Relaxed structures: MgZn4O5

The amount of Al in MgZn4O5 was varied, by putting it in place of one Zn atom (site 2 of 2) in cells of 20 and 10 atoms. In each cell the atoms and the lattice relaxed.

MgZn4O5 (I-4m2), relaxed in PBEsol+D3 (SIESTA):
{"group": "I-4m2", "cell": {"a": 3.237, "c": 22.365}, "sites": [["Mg", "2a", 0, 0, 0], ["O", "2c", 0, 0.5, 0.25], ["O", "4f", 0, 0.5, 0.05], ["O", "4f", 0, 0.5, 0.6504], ["Zn", "4e", 0, 0, 0.2002], ["Zn", "4e", 0, 0, 0.3996]]}

Al substituting for Zn (site 2 of 2) in MgZn4O5 (I-4m2), 12.5% Al, relaxed in r2SCAN (VASP):
20
Lattice="0 3.2308 3.229 0 -3.227 3.2252 11.3597 1.6135 -1.6126" pbc="T T T"
Mg 0.011 0 0
Al 4.54 0 0
Zn 9.082 0 0
O 7.91 1.628 0.002
O 5.549 0 1.479
Zn 2.276 -1.613 1.613
Zn 6.811 -1.613 1.613
O 1.156 0.002 1.626
O 10.255 -0.003 1.608
Zn 2.278 1.615 1.615
Zn 6.808 1.615 1.615
Mg 11.355 1.615 1.615
O 10.255 3.234 1.621
O 5.549 3.23 1.75
O 3.524 -1.748 3.226
Zn 4.545 0.002 3.227
Zn 9.102 0.002 3.227
O 7.91 1.603 3.227
O 3.524 1.752 3.228
O 1.156 0.002 4.829

Al substituting for Zn (site 2 of 2) in MgZn4O5 (I-4m2), 12.5% Al, relaxed in PBEsol (VASP):
20
Lattice="0 3.2305 3.2286 0 -3.231 3.229 11.3402 1.6155 -1.6145" pbc="T T T"
Mg 0.01 0 0
Al 4.534 0 0
Zn 9.063 0 0
O 7.895 1.629 0.001
O 5.547 0 1.488
Zn 2.274 -1.615 1.615
Zn 6.799 -1.615 1.615
O 1.161 0.001 1.627
O 10.228 -0.004 1.609
Zn 2.275 1.615 1.614
Zn 6.798 1.615 1.614
Mg 11.333 1.615 1.614
O 10.228 3.235 1.62
O 5.547 3.231 1.741
O 3.515 -1.743 3.229
Zn 4.537 0 3.229
Zn 9.084 0 3.229
O 7.895 1.602 3.228
O 3.515 1.742 3.229
O 1.161 -0.001 4.831

Al substituting for Zn (site 2 of 2) in MgZn4O5 (I-4m2), 12.5% Al, relaxed in PBEsol+D3 (SIESTA):
20
Lattice="0 3.2295 3.2276 0 -3.2299 3.2281 11.245 1.615 -1.614" pbc="T T T"
Mg 0.01 0 0
Al 4.5 0 0
Zn 8.965 0 0
O 7.822 1.632 0.001
O 5.51 0 1.499
Zn 2.267 -1.615 1.614
Zn 6.739 -1.615 1.614
O 1.165 0.001 1.627
O 10.125 -0.005 1.605
Zn 2.269 1.615 1.614
Zn 6.737 1.615 1.614
Mg 11.236 1.615 1.614
O 10.125 3.235 1.623
O 5.51 3.23 1.729
O 3.489 -1.73 3.227
Zn 4.504 0 3.228
Zn 9.002 0 3.228
O 7.822 1.597 3.227
O 3.489 1.73 3.228
O 1.165 -0.002 4.828

Al substituting for Zn (site 2 of 2) in MgZn4O5 (I-4m2), 25% Al, relaxed in r2SCAN (VASP):
10
Lattice="0 -3.2038 0 0 0 3.1978 -11.6 -1.6019 -1.5989" pbc="T T T"
Zn -9.294 -3.204 0
Zn -4.623 -3.204 0
Mg -0.006 -3.204 0
O -10.426 -1.602 0
O -6.083 -1.602 0
O -1.123 -1.602 0
O -7.853 -3.204 1.599
O -3.519 -3.204 1.599
Al -6.965 -1.602 1.599
Zn -2.308 -1.602 1.599

Al substituting for Zn (site 2 of 2) in MgZn4O5 (I-4m2), 25% Al, relaxed in PBEsol (VASP):
10
Lattice="0 -3.2146 0 0 0 3.2082 -11.5167 -1.6073 -1.6041" pbc="T T T"
Zn -9.217 -3.215 0
Zn -4.596 -3.215 0
Mg -0.006 -3.215 0
O -10.335 -1.607 0
O -6.021 -1.607 0
O -1.126 -1.607 0
O -7.809 -3.215 1.604
O -3.503 -3.215 1.604
Al -6.912 -1.607 1.604
Zn -2.299 -1.607 1.604

Al substituting for Zn (site 2 of 2) in MgZn4O5 (I-4m2), 25% Al, relaxed in PBEsol+D3 (SIESTA):
10
Lattice="0 -3.2087 0 0 0 3.1989 -11.4728 -1.6043 -1.5995" pbc="T T T"
Zn -9.17 -3.209 0
Zn -4.586 -3.209 0
Mg -0.005 -3.209 0
O -10.283 -1.604 0
O -5.976 -1.604 0
O -1.136 -1.604 0
O -7.792 -3.209 1.599
O -3.493 -3.209 1.599
Al -6.884 -1.604 1.599
Zn -2.304 -1.604 1.599
